Relaxed structures from a DFT study of interstitial Ru in ZnTe (F-43m)

They can include metastable forms and reference structures, such as a clean host or a free molecule. Learned potentials proposed many of the starting structures, and made any amorphous part.

A periodic cell (RuTe27Zn27, charge +3, atomic moments summing to 4.1 μB), relaxed in r2SCAN+rVV10:
55
Lattice="9.1221 0 -9.1221 0 9.1221 -9.1221 9.1221 9.1221 0" pbc="T T T"
Te 10.711 10.639 -16.727
Te 13.709 13.67 -16.739
Te 16.734 16.67 -16.737
Te 10.668 7.586 -13.686
Te 13.71 10.643 -13.709
Te 10.615 13.644 -13.737
Te 16.742 13.669 -13.708
Te 13.738 16.764 -13.732
Te 7.622 10.639 -13.635
Zn 6.215 6.106 -12.181
Zn 9.178 9.097 -12.173
Zn 12.182 12.077 -12.171
Ru 12.17 15.191 -12.18
Te 10.661 4.558 -10.657
Te 13.688 7.584 -10.668
Te 16.726 10.637 -10.713
Te 7.628 7.621 -10.634
Te 4.596 10.65 -10.632
Te 10.642 10.644 -10.641
Te 7.617 13.673 -10.643
Te 13.738 13.651 -10.616
Te 10.622 16.768 -10.613
Zn 9.17 6.088 -9.164
Zn 12.178 9.096 -9.175
Zn 6.115 9.149 -9.118
Zn 9.13 12.167 -9.12
Zn 8.978 0.172 -8.976
Zn 6.243 2.9 -8.982
Zn 3.055 6.108 -9.018
Te 7.614 4.614 -7.614
Te 4.598 7.626 -7.603
Te 10.642 7.618 -7.626
Te 13.638 10.637 -7.623
Te 7.618 10.652 -7.606
Te 10.644 13.676 -7.606
Zn 6.253 0.176 -6.249
Zn 8.985 2.9 -6.24
Zn 12.189 6.108 -6.205
Zn 3.054 3.08 -6.062
Zn 0.043 6.093 -6.061
Zn 6.064 6.091 -6.058
Zn 3.059 9.099 -6.055
Zn 9.133 9.145 -6.106
Zn 6.104 12.168 -6.099
Te 4.567 4.563 -4.563
Te 7.61 7.622 -4.594
Te 10.639 10.649 -4.587
Zn 0.04 3.077 -3.052
Zn 6.058 9.097 -3.058
Zn 3.059 0.127 -3.048
Zn 6.071 3.081 -3.046
Zn 3.051 6.077 -3.049
Zn 9.032 6.112 -3.044
Zn 3.058 3.076 -0.034
Zn 6.066 6.089 -0.042

A periodic cell (RuTe27Zn27, charge -1, atomic moments summing to 0.8 μB), relaxed in r2SCAN+rVV10:
55
Lattice="9.1221 0 -9.1221 0 9.1221 -9.1221 9.1221 9.1221 0" pbc="T T T"
Te 13.611 13.69 -16.836
Te 10.604 10.677 -16.729
Te 16.735 16.893 -16.697
Zn 9.157 6.344 -15.186
Zn 12.133 9.184 -15.221
Zn 14.985 12.19 -15.22
Te 16.669 13.738 -13.768
Te 13.617 16.763 -13.784
Te 7.598 10.674 -13.723
Te 10.61 13.724 -13.715
Te 10.729 7.644 -13.617
Te 13.657 10.609 -13.64
Zn 9.112 9.167 -12.214
Zn 12.136 12.204 -12.217
Zn 18.191 12.227 -12.225
Zn 15.142 15.294 -12.245
Zn 12.25 6.143 -12.075
Zn 15.137 9.061 -12.095
Te 7.479 13.679 -10.754
Te 10.601 4.585 -10.695
Te 7.559 7.647 -10.7
Te 10.714 10.594 -10.707
Te 4.473 10.672 -10.722
Te 16.677 10.699 -10.7
Te 13.643 13.746 -10.701
Te 10.535 16.772 -10.715
Te 13.81 7.481 -10.513
Zn 9.111 12.147 -9.42
Zn 9.091 6.119 -9.18
Zn 12.229 9.056 -9.182
Zn 6.007 9.189 -9.205
Zn 15.157 12.217 -9.171
Zn 12.103 15.309 -9.224
Zn 9.078 0.101 -9.141
Zn 12.095 3.059 -9.142
Ru 6.268 15.129 -8.963
Te 4.51 7.647 -7.655
Te 10.588 7.639 -7.651
Te 7.545 10.719 -7.681
Te 13.624 10.7 -7.653
Te 10.577 13.729 -7.697
Te 7.562 4.598 -7.648
Zn 7.716 13.726 -7.649
Zn 12.127 6.064 -6.182
Zn 9.057 9.182 -6.15
Zn 6.05 0.102 -6.115
Zn 9.093 3.097 -6.11
Zn 6.03 6.121 -6.124
Zn 12.093 12.218 -6.136
Te 4.5 4.59 -4.616
Te 7.55 7.647 -4.621
Te 10.577 10.683 -4.624
Zn 6.036 3.041 -3.126
Zn 9.023 6.072 -3.087
Zn 12.1 9.135 -3.11

A periodic cell (RuTe64Zn64, charge +2), relaxed in r2SCAN+rVV10:
129
Lattice="-12.1628 0 12.1628 0 12.1628 12.1628 -12.1628 12.1628 0" pbc="T T T"
Zn -0.026 0.035 0.028
Zn -3.017 3.025 0.026
Zn -3.018 0.029 3.019
Zn -0.024 3.026 3.019
Zn -6.067 3.052 3.04
Zn -3.041 6.072 3.043
Zn -12.161 9.143 3.042
Zn -9.136 12.171 3.044
Zn -9.121 6.091 3.051
Zn -6.083 9.127 3.05
Te -4.561 4.565 4.562
Te -7.602 7.605 4.563
Te -10.642 10.646 4.561
Te -13.683 13.687 4.563
Zn -6.049 0.015 6.049
Zn -15.201 9.166 6.049
Zn -9.122 3.058 6.084
Zn -3.039 3.052 6.068
Zn -12.153 6.093 6.084
Zn -6.082 6.091 6.082
Zn -9.122 9.129 6.081
Zn -3.05 9.127 6.084
Zn -12.157 12.174 6.066
Zn -6.085 12.162 6.086
Te -7.601 4.567 7.602
Te -10.64 7.605 7.603
Te -4.562 7.606 7.603
Te -13.681 10.644 7.601
Te -7.602 10.643 7.603
Te -16.725 13.689 7.603
Te -10.633 13.692 7.6
Te -13.679 16.737 7.601
Zn -12.164 3.051 9.134
Zn -6.084 3.058 9.122
Zn -9.123 6.085 9.123
Zn -3.051 6.091 9.121
Zn -12.155 9.126 9.12
Zn -6.081 9.129 9.123
Zn -15.182 12.191 9.101
Zn -9.12 12.162 9.12
Zn -3.043 12.17 9.136
Zn -12.188 15.187 9.099
Zn -9.161 0.014 9.16
Zn -15.209 6.06 9.157
Zn -18.151 9.226 9.21
Zn -9.223 18.152 9.224
Te -10.642 4.562 10.643
Te -13.683 7.603 10.64
Te -7.602 7.605 10.641
Te -10.645 10.648 10.645
Te -4.559 10.646 10.643
Te -19.764 13.686 10.642
Te -13.684 13.686 10.645
Te -7.598 13.688 10.638
Te -16.72 16.724 10.647
Te -13.682 19.768 10.64
Te -16.67 10.69 10.694
Te -10.695 16.671 10.697
Zn -9.133 3.051 12.164
Zn -18.214 6.063 12.16
Zn -12.16 6.074 12.161
Zn -6.083 6.093 12.152
Zn -15.179 9.104 12.189
Zn -9.12 9.127 12.155
Zn -3.041 9.143 12.162
Zn -21.32 9.168 12.167
Zn -18.263 12.188 12.182
Zn -12.159 12.169 12.159
Zn -6.064 12.172 12.16
Zn -15.205 15.213 12.163
Zn -9.098 15.188 12.188
Zn -12.183 18.27 12.184
Te -13.681 4.567 13.684
Te -16.727 7.603 13.685
Te -10.639 7.604 13.685
Te -19.764 10.643 13.685
Te -7.6 10.643 13.682
Te -13.683 10.65 13.684
Te -22.803 13.689 13.686
Te -16.722 13.686 13.682
Te -10.644 13.686 13.684
Te -4.561 13.687 13.685
Te -19.765 16.737 13.688
Te -13.682 16.726 13.683
Te -7.6 16.735 13.681
Te -16.728 19.768 13.685
Te -10.637 19.769 13.682
Te -13.683 22.807 13.684
Zn -9.157 6.06 15.209
Zn -12.188 9.105 15.18
Zn -6.048 9.166 15.202
Zn -15.206 12.17 15.206
Zn -9.1 12.191 15.181
Zn -18.268 15.187 15.178
Zn -12.163 15.212 15.205
Zn -15.18 18.27 15.181
Te -13.682 7.604 16.729
Te -16.721 10.65 16.722
Te -10.691 10.691 16.672
Te -19.767 13.691 16.733
Te -13.681 13.685 16.723
Te -7.602 13.688 16.727
Te -22.83 16.71 16.705
Te -16.667 16.668 16.669
Te -10.647 16.724 16.722
Te -13.685 19.769 16.729
Te -16.704 22.833 16.706
Te -19.753 19.763 16.802
Zn -18.135 18.151 18.138
Zn -12.158 6.065 18.216
Zn -9.209 9.224 18.152
Zn -21.314 15.222 18.215
Zn -12.182 12.188 18.263
Zn -15.178 15.187 18.269
Te -13.683 10.643 19.765
Te -16.731 13.691 19.769
Te -10.641 13.687 19.765
Te -13.687 16.737 19.766
Te -19.759 16.814 19.764
Te -22.725 19.769 19.776
Ru -19.762 19.777 19.767
Te -16.8 19.764 19.757
Te -19.766 22.74 19.767
Zn -12.168 9.168 21.321
Zn -18.214 15.218 21.319
Te -19.772 19.769 22.728
Te -13.684 13.688 22.804
Te -16.702 16.709 22.832
Te -22.83 22.834 22.83

A periodic cell (RuTe64Zn64, atomic moments summing to 1.9 μB), relaxed in r2SCAN+rVV10:
129
Lattice="-12.1628 0 12.1628 0 12.1628 12.1628 -12.1628 12.1628 0" pbc="T T T"
Zn -3.041 3.043 0.001
Zn -6.069 6.071 0.006
Zn -9.132 9.134 0.006
Zn -3.041 0.002 3.04
Zn -6.082 3.043 3.04
Zn -0.002 3.042 3.04
Zn -9.123 6.085 3.039
Zn -3.04 6.083 3.041
Zn -12.163 9.123 3.041
Zn -6.083 9.124 3.04
Zn -9.121 12.165 3.041
Te -4.56 4.558 4.56
Te -7.602 7.6 4.561
Te -10.645 10.643 4.56
Te -13.683 13.682 4.559
Zn -6.069 0.009 6.069
Zn -9.122 3.042 6.082
Zn -3.04 3.044 6.081
Zn -12.165 6.085 6.081
Zn -6.08 6.084 6.08
Zn -0.003 6.072 6.071
Zn -15.201 9.134 6.072
Zn -9.123 9.125 6.079
Zn -3.04 9.124 6.082
Zn -12.163 12.167 6.082
Zn -9.133 15.202 6.072
Te -7.601 4.56 7.601
Te -10.642 7.6 7.602
Te -4.56 7.6 7.602
Te -13.682 10.643 7.601
Te -7.602 10.641 7.601
Te -16.722 13.683 7.601
Te -10.643 13.682 7.601
Te -13.682 16.722 7.601
Zn -9.133 0.008 9.132
Zn -12.163 3.043 9.12
Zn -6.083 3.042 9.122
Zn -15.202 6.075 9.131
Zn -9.123 6.081 9.122
Zn -3.039 6.084 9.122
Zn -18.238 9.137 9.129
Zn -12.165 9.124 9.121
Zn -6.08 9.125 9.122
Zn -0.003 9.132 9.13
Zn -15.207 12.16 9.12
Zn -9.123 12.166 9.121
Zn -12.16 15.206 9.119
Zn -6.074 15.201 9.131
Zn -9.135 18.233 9.138
Te -10.645 4.558 10.644
Te -13.682 7.6 10.642
Te -7.602 7.601 10.642
Te -16.733 10.633 10.636
Te -10.643 10.641 10.643
Te -4.56 10.643 10.644
Te -19.765 13.682 10.643
Te -13.684 13.681 10.637
Te -7.602 13.681 10.643
Te -16.724 16.722 10.642
Te -10.639 16.725 10.64
Te -13.682 19.763 10.643
Zn -12.164 0.004 12.163
Zn -9.121 3.043 12.161
Zn -12.164 6.085 12.161
Zn -6.081 6.085 12.162
Zn -15.207 9.121 12.159
Zn -9.122 9.124 12.164
Zn -3.04 9.123 12.161
Zn -18.247 12.164 12.161
Zn -12.164 12.165 12.163
Zn -6.082 12.167 12.161
Zn -15.204 15.204 12.164
Zn -9.12 15.206 12.16
Zn -12.163 18.249 12.163
Te -13.683 4.559 13.682
Te -16.723 7.6 13.685
Te -10.642 7.598 13.682
Te -19.765 10.643 13.684
Te -13.683 10.636 13.683
Te -7.6 10.642 13.681
Te -22.806 13.682 13.683
Te -16.728 13.682 13.684
Te -10.637 13.68 13.684
Te -4.56 13.682 13.683
Te -19.765 16.722 13.682
Te -13.684 16.726 13.684
Te -7.601 16.722 13.683
Te -16.722 19.763 13.683
Te -10.643 19.764 13.683
Te -13.683 22.805 13.683
Zn -9.133 6.071 15.197
Zn -12.158 9.121 15.206
Zn -6.07 9.134 15.197
Zn -15.203 12.165 15.202
Zn -9.12 12.16 15.206
Zn -18.247 15.208 15.206
Zn -12.164 15.204 15.203
Zn -15.208 18.246 15.207
Te -13.684 7.6 16.723
Te -16.723 10.641 16.724
Te -10.635 10.632 16.732
Te -19.765 13.682 16.724
Te -13.683 13.681 16.727
Te -7.601 13.682 16.723
Te -22.806 16.721 16.722
Te -16.733 16.728 16.732
Te -10.643 16.722 16.724
Te -19.764 19.762 16.688
Te -13.685 19.764 16.723
Te -16.725 22.803 16.724
Zn -9.125 9.132 18.234
Zn -18.244 12.166 18.244
Zn -12.16 12.163 18.246
Zn -15.206 15.207 18.244
Zn -18.24 18.24 18.234
Te -13.684 10.643 19.764
Te -16.723 13.682 19.765
Te -10.643 13.682 19.766
Te -19.767 16.691 19.765
Te -13.684 16.723 19.765
Te -22.835 19.762 19.765
Ru -19.77 19.78 19.778
Te -16.696 19.762 19.761
Te -19.766 22.84 19.762
Zn -15.204 12.164 21.283
Te -13.684 13.683 22.806
Te -16.723 16.721 22.804
Te -19.766 19.761 22.839
Te -22.804 22.803 22.805

A periodic cell (RuTe64Zn64, charge -2), relaxed in r2SCAN+rVV10:
129
Lattice="-12.1628 0 12.1628 0 12.1628 12.1628 -12.1628 12.1628 0" pbc="T T T"
Zn -9.106 9.135 0.073
Zn -3.022 0.001 3.022
Te -4.558 4.559 4.558
Te -7.604 7.601 4.56
Te -10.651 10.647 4.564
Te -13.681 13.683 4.559
Zn -6.023 0.018 6.026
Zn -12.168 18.13 6.037
Zn -6.078 6.08 6.079
Zn -9.128 9.127 6.081
Zn -12.177 12.156 6.097
Zn -15.208 15.2 6.087
Zn -9.107 15.181 6.105
Te -7.603 4.56 7.603
Te -10.648 7.601 7.604
Te -4.559 7.601 7.604
Te -13.696 10.644 7.609
Te -7.605 10.643 7.606
Te -16.716 13.687 7.604
Te -10.663 13.669 7.614
Te -13.699 16.697 7.618
Zn -9.133 0.098 9.135
Zn -9.128 6.083 9.128
Zn -12.179 9.122 9.128
Zn -6.081 9.127 9.128
Zn -0.073 9.136 9.108
Zn -9.134 12.164 9.133
Zn -18.242 15.204 9.128
Zn -6.106 15.182 9.107
Zn -15.201 18.248 9.132
Zn -15.231 12.146 9.151
Zn -12.17 15.196 9.152
Zn -9.212 18.28 9.208
Te -13.697 7.601 10.649
Te -7.603 7.601 10.649
Te -16.779 10.631 10.616
Te -16.723 16.723 10.65
Te -10.651 4.565 10.652
Te -10.653 10.637 10.654
Te -4.564 10.647 10.652
Te -19.761 13.721 10.682
Te -13.698 13.671 10.658
Te -7.615 13.669 10.664
Te -10.695 16.725 10.692
Te -13.699 19.764 10.667
Zn -15.25 9.14 12.143
Zn -15.184 3.028 12.156
Zn -12.17 6.1 12.169
Zn -9.129 9.123 12.179
Zn -18.235 12.162 12.169
Zn -12.186 12.155 12.185
Zn -6.099 12.157 12.176
Zn -21.276 15.238 12.194
Zn -15.212 15.196 12.186
Zn -9.155 15.197 12.168
Zn -6.038 18.132 12.166
Zn -18.247 18.248 12.185
Zn -12.212 18.229 12.211
Zn -15.215 21.277 12.178
Te -13.686 4.559 13.686
Te -16.732 7.578 13.679
Te -10.65 7.601 13.697
Te -13.696 10.617 13.696
Te -7.61 10.645 13.697
Te -19.765 10.685 13.732
Te -22.805 13.668 13.668
Te -16.736 13.689 13.704
Te -10.657 13.67 13.699
Te -4.558 13.682 13.681
Te -19.749 16.721 13.71
Te -13.729 16.719 13.731
Te -7.616 16.698 13.697
Te -16.711 19.754 13.694
Te -10.666 19.762 13.699
Te -13.663 22.807 13.665
Zn -12.157 3.029 15.183
Zn -15.204 6.104 15.204
Zn -18.24 9.121 15.19
Zn -12.145 9.14 15.248
Zn -9.151 12.147 15.232
Zn -21.278 12.197 15.237
Zn -15.203 12.17 15.201
Zn -12.186 15.196 15.212
Zn -6.088 15.2 15.207
Zn -9.13 18.247 15.2
Zn -21.261 18.269 15.218
Zn -18.245 21.271 15.198
Zn -12.177 21.276 15.214
Zn -18.154 15.276 15.286
Zn -15.302 18.165 15.303
Te -13.678 7.579 16.733
Te -16.723 10.635 16.724
Te -19.748 13.694 16.726
Te -13.706 13.69 16.736
Te -7.601 13.686 16.719
Te -22.775 16.678 16.698
Te -10.648 16.723 16.724
Te -19.723 19.75 16.691
Te -13.692 19.753 16.712
Te -16.695 22.795 16.697
Te -10.621 10.635 16.778
Te -16.882 16.863 16.879
Zn -15.19 9.122 18.241
Zn -18.245 12.171 18.245
Zn -12.174 12.166 18.236
Zn -9.128 15.203 18.243
Zn -15.288 15.278 18.152
Zn -12.185 18.246 18.247
Zn -15.198 21.269 18.246
Zn -21.188 21.271 18.294
Zn -19.352 19.225 19.34
Te -23.046 19.852 19.634
Te -16.726 13.694 19.749
Te -13.71 16.72 19.749
Te -16.695 19.744 19.717
Te -13.732 10.686 19.768
Te -10.681 13.721 19.764
Te -19.849 16.643 19.848
Te -19.767 23.012 19.764
Ru -20.777 20.576 20.772
Zn -18.294 21.26 21.178
Zn -15.238 12.199 21.279
Zn -12.195 15.237 21.277
Zn -15.22 18.269 21.259
Te -13.666 13.667 22.808
Te -16.697 16.679 22.776
Te -22.757 22.758 22.759
Te -19.637 19.849 23.041
Zn -24.276 24.283 24.278

A periodic cell (RuTe64Zn64, charge -1, atomic moments summing to 0.9 μB), relaxed in r2SCAN+rVV10:
129
Lattice="-12.1628 0 12.1628 0 12.1628 12.1628 -12.1628 12.1628 0" pbc="T T T"
Zn -9.12 9.145 0.077
Zn -9.132 6.085 3.048
Zn -3.042 6.082 3.039
Zn -6.082 9.117 3.043
Zn -15.189 12.158 3.03
Zn -12.16 15.182 3.022
Zn -6.079 3.027 3.053
Zn -12.173 9.113 3.061
Zn -9.117 12.193 3.084
Te -4.562 4.557 4.563
Te -7.604 7.597 4.569
Te -10.651 10.644 4.574
Te -13.683 13.677 4.564
Zn -6.033 0.02 6.039
Zn -0.048 5.958 6.003
Zn -3.049 3.031 6.081
Zn -9.127 3.051 6.083
Zn -6.082 6.081 6.083
Zn -15.196 9.113 6.08
Zn -9.127 9.123 6.086
Zn -3.045 9.121 6.084
Zn -12.175 12.155 6.1
Zn -6.09 12.172 6.091
Zn -9.117 15.186 6.109
Te -7.604 4.565 7.604
Te -10.645 7.601 7.606
Te -4.567 7.597 7.606
Te -13.692 10.638 7.613
Te -7.608 10.637 7.609
Te -16.722 13.683 7.612
Te -10.66 13.669 7.62
Te -13.704 16.695 7.62
Zn -9.139 0.102 9.143
Zn -12.189 3.075 9.117
Zn -6.081 3.054 9.127
Zn -9.126 6.087 9.126
Zn -3.046 6.088 9.133
Zn -12.171 9.121 9.127
Zn -6.086 9.124 9.128
Zn -0.074 9.14 9.121
Zn -15.207 12.16 9.142
Zn -9.134 12.155 9.134
Zn -3.081 12.192 9.118
Zn -12.165 15.198 9.149
Zn -6.105 15.182 9.117
Zn -9.18 18.243 9.211
Te -10.647 4.569 10.646
Te -13.692 7.603 10.645
Te -7.606 7.602 10.645
Te -16.747 10.661 10.64
Te -10.657 10.637 10.656
Te -4.572 10.644 10.651
Te -19.759 13.721 10.676
Te -13.693 13.683 10.66
Te -7.618 13.668 10.662
Te -16.728 16.725 10.652
Te -10.693 16.733 10.7
Te -13.699 19.762 10.666
Zn -15.229 9.132 12.148
Zn -9.119 3.077 12.189
Zn -12.168 6.098 12.162
Zn -6.09 6.09 12.182
Zn -9.127 9.122 12.169
Zn -3.058 9.114 12.174
Zn -18.238 12.176 12.182
Zn -12.183 12.158 12.181
Zn -6.099 12.154 12.174
Zn -15.218 15.201 12.188
Zn -9.149 15.191 12.17
Zn -3.019 15.179 12.163
Zn -6.011 18.112 12.207
Zn -12.22 18.232 12.225
Te -13.681 4.557 13.683
Te -16.726 7.586 13.687
Te -10.646 7.602 13.686
Te -13.697 10.626 13.694
Te -7.612 10.64 13.691
Te -19.765 10.68 13.732
Te -22.799 13.666 13.671
Te -16.734 13.695 13.709
Te -10.66 13.678 13.698
Te -4.561 13.676 13.685
Te -19.748 16.717 13.706
Te -13.734 16.722 13.736
Te -7.619 16.69 13.71
Te -16.712 19.75 13.694
Te -10.66 19.761 13.703
Te -13.67 22.797 13.674
Zn -9.111 6.094 15.201
Zn -12.149 9.133 15.221
Zn -6.073 9.119 15.189
Zn -15.207 12.174 15.206
Zn -9.142 12.159 15.208
Zn -12.188 15.2 15.218
Zn -18.155 15.284 15.293
Zn -15.31 18.167 15.312
Te -13.689 7.593 16.723
Te -16.729 10.641 16.729
Te -10.643 10.66 16.746
Te -19.751 13.7 16.732
Te -13.71 13.696 16.734
Te -7.609 13.68 16.727
Te -22.782 16.681 16.697
Te -10.65 16.722 16.73
Te -19.721 19.74 16.673
Te -13.693 19.75 16.717
Te -16.706 22.794 16.711
Te -16.875 16.859 16.872
Zn -12.184 12.177 18.238
Zn -15.296 15.286 18.153
Zn -21.229 21.258 18.185
Zn -12.181 18.25 18.253
Zn -19.319 19.236 19.295
Te -23.035 19.848 19.616
Te -13.707 16.716 19.748
Te -16.689 19.734 19.722
Te -13.729 10.679 19.768
Te -16.729 13.699 19.752
Te -10.674 13.718 19.762
Te -19.832 16.664 19.837
Te -19.786 22.939 19.785
Ru -20.784 20.583 20.763
Zn -18.194 21.245 21.235
Zn -15.207 18.256 21.271
Te -13.668 13.665 22.802
Te -16.695 16.677 22.785
Te -22.767 22.768 22.769
Te -19.616 19.851 23.035
Zn -24.295 24.291 24.299

A periodic cell (RuTe64Zn64, charge +1, atomic moments summing to 1 μB), relaxed in r2SCAN+rVV10:
129
Lattice="-12.1628 0 12.1628 0 12.1628 12.1628 -12.1628 12.1628 0" pbc="T T T"
Zn -0.014 0.027 0.014
Zn -3.031 3.035 0.011
Zn -3.03 0.025 3.028
Zn -0.011 3.035 3.029
Zn -6.067 3.092 3.012
Zn -9.122 6.099 3.036
Zn -6.083 9.12 3.035
Zn -9.133 12.133 3.016
Te -4.55 4.587 4.557
Te -7.602 7.606 4.557
Te -10.648 10.63 4.557
Te -13.681 13.688 4.565
Zn -6.044 0.13 6.046
Zn -9.158 15.105 6.046
Zn -9.129 3.093 6.074
Zn -3.003 3.094 6.071
Zn -12.18 6.103 6.086
Zn -6.075 6.101 6.079
Zn -9.125 9.121 6.079
Zn -12.191 12.132 6.072
Zn -6.074 12.135 6.076
Te -7.601 4.588 7.601
Te -10.65 7.607 7.601
Te -4.551 7.607 7.602
Te -13.721 10.616 7.6
Te -7.602 10.633 7.601
Te -10.668 13.634 7.606
Te -16.693 13.749 7.608
Te -13.64 16.765 7.603
Zn -12.198 3.093 9.129
Zn -6.072 3.094 9.126
Zn -9.129 6.099 9.125
Zn -3.025 6.104 9.119
Zn -12.179 9.117 9.118
Zn -6.078 9.121 9.122
Zn -18.267 9.289 9.113
Zn -9.132 12.131 9.127
Zn -3.014 12.133 9.132
Zn -15.202 12.187 9.105
Zn -12.174 15.187 9.106
Zn -9.116 18.083 9.13
Zn -9.16 0.127 9.16
Zn -6.048 15.105 9.16
Te -10.652 4.584 10.647
Te -13.715 7.598 10.629
Te -7.601 7.607 10.645
Te -4.555 10.631 10.646
Te -13.686 13.686 10.647
Te -13.65 19.778 10.633
Te -10.656 10.623 10.65
Te -16.716 10.672 10.651
Te -7.609 13.633 10.666
Te -19.755 13.748 10.667
Te -10.655 16.68 10.66
Te -16.708 16.756 10.652
Zn -9.133 3.091 12.189
Zn -12.176 6.097 12.162
Zn -6.083 6.102 12.168
Zn -15.203 9.127 12.165
Zn -9.121 9.12 12.168
Zn -6.073 12.134 12.186
Zn -18.263 12.186 12.164
Zn -12.161 12.167 12.16
Zn -15.207 15.212 12.161
Zn -9.103 15.185 12.178
Zn -12.162 18.248 12.164
Zn -15.195 21.287 12.163
Te -13.683 4.565 13.683
Te -16.729 7.601 13.668
Te -10.636 7.599 13.698
Te -19.764 10.617 13.654
Te -13.683 10.647 13.683
Te -7.602 10.617 13.713
Te -22.798 13.689 13.684
Te -16.721 13.683 13.679
Te -10.646 13.685 13.687
Te -4.567 13.687 13.681
Te -13.682 16.724 13.682
Te -19.762 16.761 13.715
Te -7.603 16.761 13.653
Te -16.73 19.776 13.704
Te -10.635 19.774 13.663
Te -13.683 22.81 13.683
Zn -15.187 6.1 15.202
Zn -12.161 9.128 15.199
Zn -15.207 12.166 15.205
Zn -9.102 12.188 15.198
Zn -18.266 15.182 15.188
Zn -12.162 15.212 15.207
Zn -15.204 18.246 15.2
Zn -12.17 21.286 15.2
Zn -21.306 18.248 15.252
Zn -18.222 21.304 15.25
Te -13.65 7.601 16.738
Te -16.711 10.624 16.717
Te -10.647 10.675 16.714
Te -19.76 13.633 16.701
Te -13.682 13.685 16.72
Te -7.608 13.748 16.698
Te -22.796 16.687 16.727
Te -16.711 16.677 16.704
Te -10.659 16.755 16.716
Te -13.714 19.776 16.732
Te -16.735 22.86 16.727
Te -19.755 19.766 16.827
Zn -15.188 9.119 18.247
Zn -18.253 18.08 18.231
Zn -24.253 18.249 18.229
Zn -15.264 21.308 18.219
Zn -9.098 9.296 18.257
Zn -12.164 12.188 18.259
Zn -15.195 15.184 18.262
Te -16.846 19.764 19.746
Te -13.645 10.617 19.767
Te -16.699 13.635 19.763
Te -10.67 13.747 19.758
Te -19.764 16.572 19.765
Te -13.727 16.764 19.764
Te -22.683 19.768 19.781
Ru -19.765 19.788 19.764
Te -19.763 22.986 19.766
Zn -15.278 18.25 21.299
Zn -24.263 21.312 21.31
Te -19.776 19.765 22.704
Te -13.685 13.689 22.8
Te -16.734 16.688 22.804
Te -22.794 22.862 22.806
Zn -18.224 18.249 24.28
Zn -21.309 21.305 24.282

A periodic cell (RuTe27Zn27, charge -1, atomic moments summing to 1 μB), relaxed in r2SCAN+rVV10:
55
Lattice="9.1221 0 -9.1221 0 9.1221 -9.1221 9.1221 9.1221 0" pbc="T T T"
Zn 11.829 12.161 -17.909
Te 10.631 10.188 -16.708
Te 13.592 13.74 -16.671
Te 16.634 16.656 -16.699
Zn 9.43 12.151 -15.484
Zn 15.116 12.209 -15.192
Zn 18.207 15.2 -15.172
Te 7.69 10.781 -13.763
Te 13.644 10.604 -13.696
Te 10.67 13.74 -13.728
Te 10.61 7.532 -13.598
Te 16.683 13.675 -13.645
Te 13.719 16.853 -13.623
Zn 9.104 9.217 -12.211
Zn 6.07 12.134 -12.151
Zn 12.153 12.204 -12.215
Zn 9.119 3.089 -12.081
Zn 6.069 6.118 -12.141
Zn 12.158 6.056 -12.075
Zn 15.192 9.149 -12.147
Te 7.549 7.728 -10.671
Te 10.625 10.715 -10.667
Te 7.564 13.703 -10.651
Te 10.65 16.656 -10.707
Te 10.596 4.62 -10.558
Te 13.66 7.641 -10.621
Te 16.739 10.611 -10.606
Te 13.699 13.668 -10.647
Te 4.45 10.789 -10.531
Zn 9.04 18.041 -9.185
Zn 6.162 3.096 -9.096
Zn 15.109 6.052 -9.115
Zn 9.091 6.333 -9.142
Zn 6.003 9.222 -9.123
Zn 12.188 9.262 -9.135
Zn 9.095 12.213 -9.123
Zn 12.172 15.2 -9.131
Te 7.679 4.626 -7.616
Ru 10.627 5.024 -7.57
Te 4.628 7.53 -7.611
Te 10.646 7.852 -7.582
Te 7.546 10.717 -7.596
Te 13.721 10.722 -7.583
Te 10.631 13.703 -7.591
Zn 6.138 0.098 -6.055
Zn 3.05 3.094 -6.053
Zn 6.152 6.058 -6.063
Zn 12.186 6.323 -6.018
Zn 3.105 8.91 -6.001
Zn 9.086 9.255 -6.044
Te 7.602 7.642 -4.556
Te 4.574 4.586 -4.527
Te 10.641 10.718 -4.51
Zn 9.1 6.054 -3.097
Zn 3.045 0.101 -2.96

A periodic cell (RuTe27Zn27, charge -1, atomic moments summing to 1 μB), relaxed in r2SCAN+rVV10:
55
Lattice="9.1221 0 -9.1221 0 9.1221 -9.1221 9.1221 9.1221 0" pbc="T T T"
Te 13.641 13.619 -16.759
Te 16.599 16.559 -16.833
Te 10.566 10.467 -16.674
Zn 15.195 18.135 -15.27
Zn 9.104 6.118 -15.208
Zn 9.094 12.093 -15.195
Te 13.641 10.681 -13.766
Te 7.604 10.499 -13.717
Te 16.739 13.634 -13.697
Te 10.58 13.664 -13.716
Te 13.665 16.627 -13.727
Te 10.73 7.43 -13.588
Zn 9.172 9.012 -12.188
Zn 15.268 9.329 -12.245
Zn 6.068 11.967 -12.222
Zn 12.125 12.172 -12.199
Zn 15.21 15.158 -12.187
Zn 12.129 18.124 -12.195
Te 7.631 7.51 -10.65
Te 13.678 8.002 -10.674
Te 4.544 10.41 -10.66
Te 10.553 10.685 -10.686
Te 7.497 13.617 -10.679
Te 13.667 13.645 -10.659
Te 10.581 16.63 -10.665
Te 10.724 4.493 -10.603
Te 16.794 10.688 -10.631
Zn 14.871 6.075 -9.407
Zn 6.096 3.053 -9.123
Zn 9.204 6.04 -9.137
Zn 6.097 9.017 -9.123
Zn 12.089 9.314 -9.085
Zn 9.039 12.183 -9.138
Zn 12.129 15.16 -9.129
Zn 9.034 18.123 -9.13
Zn 2.968 11.907 -9.015
Te 7.635 4.542 -7.599
Te 4.544 7.519 -7.593
Te 10.661 7.621 -7.63
Te 7.576 10.593 -7.625
Te 13.701 10.68 -7.557
Te 10.602 13.646 -7.608
Zn 3.019 3.062 -6.057
Zn 6.089 6.046 -6.063
Zn 12.136 6.027 -6.147
Zn 9.118 9.113 -6.096
Zn 6.082 12.181 -6.14
Zn 3.022 9 -6.016
Te 4.583 4.513 -4.551
Te 7.569 7.621 -4.566
Te 10.654 10.597 -4.566
Zn 9.011 6.029 -3.051
Zn 0.083 3.069 -3.043
Zn 3.362 6.032 -2.747
Ru 4.515 4.075 -1.411
